Relaxed structures: TaTiRu2

Shear strain was applied to TaTiRu2 between [110] and [001]. The strain is the decrease of the right angle between them, in hundredths of a radian. Indices refer to the conventional cell of the ordered crystal (P4/mmm). On the cubic axes of the simpler crystal in which Ti and Ta aren't told apart, [001] is of the type <100> and [110] is of the type <100>. Only the atoms relaxed in the strained cells.

TaTiRu2 (P4/mmm), +1.5% shear strain between [110] and [001], relaxed in r2SCAN (VASP):
{"group": "C2/m", "cell": {"a": 6.231, "b": 6.231, "c": 3.119, "beta": 90.86}, "sites": [["Ru", "4f", 0.25, 0.25, 0.5], ["Ta", "2b", 0, 0.5, 0], ["Ti", "2a", 0, 0, 0]]}

TaTiRu2 (P4/mmm), +1.5% shear strain between [110] and [001], relaxed in PBEsol (VASP):
{"group": "C2/m", "cell": {"a": 6.188, "b": 6.188, "c": 3.1, "beta": 90.86}, "sites": [["Ru", "4f", 0.25, 0.25, 0.5], ["Ta", "2b", 0, 0.5, 0], ["Ti", "2a", 0, 0, 0]]}

TaTiRu2 (P4/mmm), +1.5% shear strain between [110] and [001], relaxed in PBE (CP2K):
{"group": "C2/m", "cell": {"a": 6.262, "b": 6.262, "c": 3.134, "beta": 90.86}, "sites": [["Ru", "4f", 0.25, 0.25, 0.5], ["Ta", "2b", 0, 0.5, 0], ["Ti", "2a", 0, 0, 0]]}

TaTiRu2 (P4/mmm), +3% shear strain between [110] and [001], relaxed in r2SCAN (VASP):
{"group": "C2/m", "cell": {"a": 6.232, "b": 6.231, "c": 3.119, "beta": 91.72}, "sites": [["Ru", "4f", 0.25, 0.25, 0.5], ["Ta", "2b", 0, 0.5, 0], ["Ti", "2a", 0, 0, 0]]}

TaTiRu2 (P4/mmm), +3% shear strain between [110] and [001], relaxed in PBEsol (VASP):
{"group": "C2/m", "cell": {"a": 6.189, "b": 6.188, "c": 3.1, "beta": 91.72}, "sites": [["Ru", "4f", 0.25, 0.25, 0.5], ["Ta", "2b", 0, 0.5, 0], ["Ti", "2a", 0, 0, 0]]}

TaTiRu2 (P4/mmm), +3% shear strain between [110] and [001], relaxed in PBE (CP2K):
{"group": "C2/m", "cell": {"a": 6.263, "b": 6.262, "c": 3.134, "beta": 91.72}, "sites": [["Ru", "4f", 0.25, 0.25, 0.5], ["Ta", "2b", 0, 0.5, 0], ["Ti", "2a", 0, 0, 0]]}

TaTiRu2 (P4/mmm), +4.5% shear strain between [110] and [001], relaxed in r2SCAN (VASP):
{"group": "C2/m", "cell": {"a": 6.232, "b": 6.231, "c": 3.12, "beta": 92.58}, "sites": [["Ru", "4f", 0.25, 0.25, 0.5], ["Ta", "2b", 0, 0.5, 0], ["Ti", "2a", 0, 0, 0]]}

TaTiRu2 (P4/mmm), +4.5% shear strain between [110] and [001], relaxed in PBEsol (VASP):
{"group": "C2/m", "cell": {"a": 6.189, "b": 6.188, "c": 3.101, "beta": 92.58}, "sites": [["Ru", "4f", 0.25, 0.25, 0.5], ["Ta", "2b", 0, 0.5, 0], ["Ti", "2a", 0, 0, 0]]}

TaTiRu2 (P4/mmm), +4.5% shear strain between [110] and [001], relaxed in PBE (CP2K):
{"group": "C2/m", "cell": {"a": 6.263, "b": 6.262, "c": 3.135, "beta": 92.58}, "sites": [["Ru", "4f", 0.25, 0.25, 0.5], ["Ta", "2b", 0, 0.5, 0], ["Ti", "2a", 0, 0, 0]]}
